Cubic Ca2HfFeO6 from first principles

Ca2HfFeO6 was derived from Ba2HfFeO6 (Fm-3m) by replacing Ba by Ca.

Method
We optimised the atoms and lattice with plane-wave PBEsol in VASP, keeping the symmetry. For comparison we relaxed it with the machine-learned potential CHGNet 0.3.0 and rMS-RPBEl (VASP).

Computing times, on virtual CPUs of a shared Intel Xeon server
Method | k-points | One run
PBEsol (VASP) | 7×7×7 | 2.7 min on 1 CPU
rMS-RPBEl (VASP) | 7×7×7 | 4.3 min on 2 CPUs
HSE12 (VASP) | 4×4×4 | 20 min on 16 CPUs
CHGNet 0.3.0 | n/a | under 1 s on 1 CPU
One run is the wall time to compute the 10-atom cell from scratch, at fixed geometry with those k-points, plus any analysis of its bands, orbitals and charges, which differs between methods.

A machine-learned potential finds that this structure, once disturbed, distorts and gains at least 96 meV per atom. rMS-RPBEl is a regularised meta-GGA “made simple”, meant for molecules on metals. Bulk Ca2HfFeO6 was computed with parallel spins. At its relaxed geometry under PBEsol, one antiparallel start ends about 115 meV per magnetic atom higher, and no other order was tried.

Structure
The crystal is cubic (Fm-3m). Its primitive cell in fractional coordinates:
a, b, c = 5.453, 5.453, 5.453 Å; α, β, γ = 60°, 60°, 60°
O 0.7612 0.2388 0.2388
O 0.2388 0.7612 0.7612
O 0.2388 0.7612 0.2388
O 0.7612 0.2388 0.7612
O 0.2388 0.2388 0.7612
O 0.7612 0.7612 0.2388
Fe 0 0 0
Ca 0.25 0.25 0.25
Ca 0.75 0.75 0.75
Hf 0.5 0.5 0.5

Properties
Method | Formation energy (eV/atom) | Spin moment per atom (μB) | Volume per atom (Å³) | Bulk modulus (GPa)
PBEsol | −2.713 | 0.20 | 11.46 | 194
CHGNet 0.3.0 | n/a | n/a | 12.51 | n/a
rMS-RPBEl | −2.457 | 0.20 | 11.89 | n/a

It has no band gap in PBEsol, and the states at the Fermi level are mainly Fe d. The hybrid HSE06 in the program VASP has no result, as it failed a test of convergence. PBEsol+DMFT in the program w2dynamics has no result, as its Monte Carlo chains stayed in different states.

Stability
At 0 K, PBEsol finds it unstable, with imaginary vibration at the zone centre (down to 193i cm⁻¹).